NaBrF2 (R-3m)

NaBrF2 was built from CsIF2 (R-3m; itself made from CsICl2 by substitution) by replacing Cs by Na, then replacing I by Br.

Quantum ESPRESSO relaxed the cell in PBEsol, with GBRV 1.5 ultrasoft PBEsol pseudopotentials, cutoffs of 45 Ry for the orbitals and 360 Ry for the density, and Gaussian smearing of 0.02 eV. That geometry also served for G0W0@PBE (VASP). A copy was also relaxed with the machine-learned potential PET-MAD-S 1.6.

Computing times, on virtual CPUs of a shared server
Method | k-points | One run
PBEsol (Quantum ESPRESSO) | 6×6×6 | not given
MS2 (GPAW) | 6×6×6 | 51 s on 2 CPUs
HSE06@PBE (GPAW) | 3×3×3 | 25 s on 1 CPU
G0W0@PBE (VASP) | 3×3×3 | not given
PET-MAD-S 1.6 | n/a | under 1 s on 1 CPU
One run is the wall time to compute the 4-atom cell from scratch, at fixed geometry with those k-points, plus any analysis of its bands, orbitals and charges, which differs between methods.

A machine-learned potential finds that this structure, once disturbed, distorts and gains at least 119 meV per atom. The G0W0@PBE k-mesh misses a band edge, which was reached by a step of 0.50 eV along the PBEsol bands. The formation energy's elemental references include the Br2 molecule. In PBEsol, the conduction edge lies off the points of symmetry and was only roughly located, which at times puts the electron mass 10% or more off.

data_NaBrF2
_symmetry_space_group_name_H-M 'R-3m'
_symmetry_Int_Tables_number 166
_cell_length_a 5.527
_cell_length_b 5.527
_cell_length_c 8.36
_cell_angle_alpha 90
_cell_angle_beta 90
_cell_angle_gamma 120
loop_
_atom_site_label
_atom_site_fract_x
_atom_site_fract_y
_atom_site_fract_z
F1 0 0 0.2647
Br1 0 0 0.5
Na1 0 0 0

At 0 K, PBEsol finds it unstable against strain.

Band gap (eV): PBEsol gives 2.57, G0W0@PBE gives 6.35
Formation energy (eV/atom): PBEsol gives −1.613, PET-MAD-S 1.6 gives −1.705
Volume per atom (Å³): PBEsol gives 18.43, PET-MAD-S 1.6 gives 18.25
Harmonic-mean electron mass (m_e): PBEsol gives 0.899

In PBEsol the gap is indirect; the valence edge is mainly Br p and F p; the conduction edge is mainly Br p and F p. Local-orbital PBE+SOC in the program SIESTA disagrees on the harmonic-mean electron mass, giving 1.133 m_e.